Relaxed structures: SnGeSe2

Superlattices of SnGeSe2 and SnGeS2 were built with (001) interfaces. Each has n planes of Se and then n of S, and n was varied. Each stands free: its atoms and lattice relaxed, so the two kinds of layer share one in-plane lattice. The two pure crystals are given unstrained, in the same structure.

SnGeSe2 (Cmc21), relaxed in PBEsol (VASP):
{"group": "Cmc2_1", "cell": {"a": 5.776, "b": 5.804, "c": 11.703}, "sites": [["Ge", "4a", 0, 0.4776, 0.7271], ["Se", "4a", 0, 0.0186, 0.7432], ["Se", "4a", 0, 0.4896, 0.5026], ["Sn", "4a", 0, 0.0131, 0.9856]]}

SnGeSeS (Cm), 4 + 4 superlattice, unstable to distortion according to a learned potential, relaxed in PBEsol (VASP):
{"group": "Cm", "cell": {"a": 5.742, "b": 5.695, "c": 22.987, "beta": 94.05}, "sites": [["Ge", "2a", 0.0137, 0.5, 0.6398], ["Ge", "2a", 0.0329, 0.5, 0.387], ["Ge", "2a", 0.4695, 0, 0.8834], ["Ge", "2a", 0.486, 0, 0.1343], ["S", "2a", 0.0742, 0, 0.6379], ["S", "2a", 0.0793, 0.5, 0.7442], ["S", "2a", 0.3922, 0.5, 0.8797], ["S", "2a", 0.4645, 0, 0.9892], ["Se", "2a", 0.034, 0.5, 0.5016], ["Se", "2a", 0.4331, 0.5, 0.1279], ["Se", "2a", 0.4843, 0, 0.2489], ["Se", "2a", 0.4873, 0.5, 0.3824], ["Sn", "2a", 0.0381, 0, 0.5131], ["Sn", "2a", 0.0503, 0, 0.7589], ["Sn", "2a", 0.4711, 0.5, 0.9986], ["Sn", "2a", 0.4895, 0.5, 0.256]]}

SnGeS2 (Cmc21), unstable to distortion according to a learned potential, relaxed in PBEsol (VASP):
{"group": "Cmc2_1", "cell": {"a": 5.572, "b": 5.655, "c": 11.256}, "sites": [["Ge", "4a", 0, 0.428, 0.2299], ["S", "4a", 0, 0.1387, 0.7222], ["S", "4a", 0, 0.3767, 0.02], ["Sn", "4a", 0, 0.0969, 0.4864]]}
